Relaxed structures: MnCoO4

In MnCoO4, every Co atom was replaced by Rh or Ir. Each began in the structure of MnCoO4, and the atoms and the lattice relaxed within its symmetry.

MnCoO4 (P21), spin-polarized, relaxed in rVV10 (doubtful):
{"group": "P2_1", "cell": {"a": 2.862, "b": 8.802, "c": 4.961, "beta": 90.23}, "sites": [["Co", "2a", 0.1247, 0.5001, 0.3735], ["Mn", "2a", 0.3749, 0.9998, 0.1267], ["O", "2a", 0.1247, 0.3912, 0.7051], ["O", "2a", 0.1256, 0.6089, 0.0413], ["O", "2a", 0.3753, 0.1065, 0.4627], ["O", "2a", 0.3756, 0.8934, 0.7902]]}

MnCoO4 (P21), spin-polarized, relaxed in r2SCAN+D3(BJ) (doubtful):
{"group": "P2_1", "cell": {"a": 2.828, "b": 9.037, "c": 4.867, "beta": 90.87}, "sites": [["Co", "2a", 0.1175, 0.5001, 0.3717], ["Mn", "2a", 0.3827, 0.9999, 0.1285], ["O", "2a", 0.1137, 0.3949, 0.7023], ["O", "2a", 0.1209, 0.6051, 0.0406], ["O", "2a", 0.3768, 0.8965, 0.7908], ["O", "2a", 0.3887, 0.1034, 0.4659]]}

MnRhO4 (P21), spin-polarized, relaxed in r2SCAN+D3(BJ) (doubtful):
{"group": "P2_1", "cell": {"a": 2.937, "b": 8.899, "c": 5.112, "beta": 90.26}, "sites": [["Mn", "2a", 0.3715, 0.9997, 0.1251], ["O", "2a", 0.128, 0.3931, 0.7205], ["O", "2a", 0.1294, 0.606, 0.0293], ["O", "2a", 0.3711, 0.1076, 0.4458], ["O", "2a", 0.3722, 0.8934, 0.8029], ["Rh", "2a", 0.1285, 0.5001, 0.3756]]}

MnIrO4 (P21), held on the lattice of MnCoO4, spin-polarized, relaxed in rVV10:
{"group": "P2_1", "cell": {"a": 2.862, "b": 8.801, "c": 4.961, "beta": 90.23}, "sites": [["Ir", "2a", 0.0012, 0.5001, 0.3311], ["Mn", "2a", 0.4994, 0.9994, 0.1739], ["O", "2a", 0.0003, 0.8822, 0.321], ["O", "2a", 0.0017, 0.6142, 0.9808], ["O", "2a", 0.4979, 0.1268, 0.4851], ["O", "2a", 0.4996, 0.8772, 0.8565]]}

MnIrO4 (P21), held on the lattice of MnCoO4, spin-polarized, relaxed in r2SCAN+D3(BJ) (doubtful):
{"group": "P2_1", "cell": {"a": 2.828, "b": 9.038, "c": 4.868, "beta": 90.86}, "sites": [["Ir", "2a", 0.0036, 0.5, 0.3262], ["Mn", "2a", 0.4966, 0.9999, 0.1743], ["O", "2a", 0.0001, 0.8877, 0.3241], ["O", "2a", 0.007, 0.6115, 0.9762], ["O", "2a", 0.493, 0.1204, 0.4906], ["O", "2a", 0.4997, 0.8804, 0.8576]]}
